Relaxed structures: ScIn2N3

One point defect at a time was put into ScIn2N3: Sc-on-In antisite (site 1 of 2); In vacancy (site 2 of 2). The perfect cell has 24 atoms. Its lattice was held, and the atoms relaxed.

ScIn2N3 (P3m1), relaxed in HSE06 (VASP):
{"group": "P3m1", "cell": {"a": 3.507, "c": 8.521}, "sites": [["In", "1b", "1/3", "2/3", 0.3299], ["In", "1c", "2/3", "1/3", 0.6696], ["N", "1a", 0, 0, 0.7568], ["N", "1b", "1/3", "2/3", 0.0749], ["N", "1c", "2/3", "1/3", 0.4168], ["Sc", "1a", 0, 0, 0.002]]}

A neutral Sc-on-In antisite (site 1 of 2) in ScIn2N3 (P3m1), 24-atom cell, relaxed in HSE06 (VASP):
{"group": "P3m1", "cell": {"a": 7.014, "c": 8.521}, "sites": [["In", "1b", "1/3", "2/3", 0.6706], ["In", "3d", 0.0007, 0.5003, 0.3293], ["In", "3d", 0.3323, 0.1661, 0.6695], ["N", "1a", 0, 0, 0.5791], ["N", "1b", "1/3", "2/3", 0.9262], ["N", "1c", "2/3", "1/3", 0.2418], ["N", "3d", 0, 0.5, 0.5828], ["N", "3d", 0.1623, 0.3247, 0.2454], ["N", "3d", 0.3326, 0.1663, 0.9246], ["Sc", "1a", 0, 0, 0.3329], ["Sc", "1c", "2/3", "1/3", 0.9966], ["Sc", "3d", 0.1665, 0.3331, 0.9992]]}

A neutral Sc-on-In antisite (site 1 of 2) in ScIn2N3 (P3m1), 24-atom cell, relaxed in PBEsol (VASP):
{"group": "P3m1", "cell": {"a": 7.006, "c": 8.498}, "sites": [["In", "1b", "1/3", "2/3", 0.6717], ["In", "3d", 0.0008, 0.5004, 0.3284], ["In", "3d", 0.332, 0.166, 0.6702], ["N", "1a", 0, 0, 0.5784], ["N", "1b", "1/3", "2/3", 0.9281], ["N", "1c", "2/3", "1/3", 0.2402], ["N", "3d", 0.0001, 0.5, 0.5826], ["N", "3d", 0.1618, 0.3235, 0.2449], ["N", "3d", 0.3324, 0.1662, 0.926], ["Sc", "1a", 0, 0, 0.3326], ["Sc", "1c", "2/3", "1/3", 0.9956], ["Sc", "3d", 0.1665, 0.333, 0.9991]]}

A neutral Sc-on-In antisite (site 1 of 2) in ScIn2N3 (P3m1), 24-atom cell, relaxed in r2SCAN (VASP):
{"group": "P3m1", "cell": {"a": 7.035, "c": 8.544}, "sites": [["In", "1c", "2/3", "1/3", 0.6709], ["In", "3d", 0.1672, 0.3345, 0.6698], ["In", "3d", 0.3341, 0.167, 0.3291], ["N", "1a", 0, 0, 0.2413], ["N", "1b", "1/3", "2/3", 0.5789], ["N", "1c", "2/3", "1/3", 0.9267], ["N", "3d", 0.0089, 0.5045, 0.2453], ["N", "3d", 0.1671, 0.3341, 0.925], ["N", "3d", 0.3334, 0.1667, 0.5827], ["Sc", "1a", 0, 0, 0.9962], ["Sc", "1b", "1/3", "2/3", 0.3329], ["Sc", "3d", 0.0003, 0.5001, 0.9992]]}

A neutral In vacancy (site 2 of 2) in ScIn2N3 (P3m1), 24-atom cell, spin-polarized, relaxed in HSE06 (VASP):
{"group": "P3m1", "cell": {"a": 7.014, "c": 8.521}, "sites": [["In", "1c", "2/3", "1/3", 0.3336], ["In", "3d", 0.1682, 0.3365, 0.3266], ["In", "3d", 0.5025, 0.0049, 0.672], ["N", "1a", 0, 0, 0.9591], ["N", "1b", "1/3", "2/3", 0.2318], ["N", "1c", "2/3", "1/3", 0.5842], ["N", "3d", 0.1823, 0.3647, 0.5753], ["N", "3d", 0.335, 0.1675, 0.2439], ["N", "3d", 0.5012, 0.0023, 0.9247], ["Sc", "1b", "1/3", "2/3", 0.9912], ["Sc", "3d", 0.3417, 0.1708, 0.0006]]}

A neutral In vacancy (site 2 of 2) in ScIn2N3 (P3m1), 24-atom cell, spin-polarized, relaxed in r2SCAN (VASP):
{"group": "P3m1", "cell": {"a": 7.035, "c": 8.544}, "sites": [["In", "1c", "2/3", "1/3", 0.3326], ["In", "3d", 0.1677, 0.3353, 0.327], ["In", "3d", 0.5025, 0.0051, 0.6726], ["N", "1a", 0, 0, 0.9568], ["N", "1b", "1/3", "2/3", 0.2337], ["N", "1c", "2/3", "1/3", 0.5836], ["N", "3d", 0.1817, 0.3634, 0.5759], ["N", "3d", 0.3349, 0.1674, 0.2432], ["N", "3d", 0.5008, 0.0016, 0.9253], ["Sc", "1b", "1/3", "2/3", 0.9922], ["Sc", "3d", 0.3402, 0.1701, 0.9994]]}
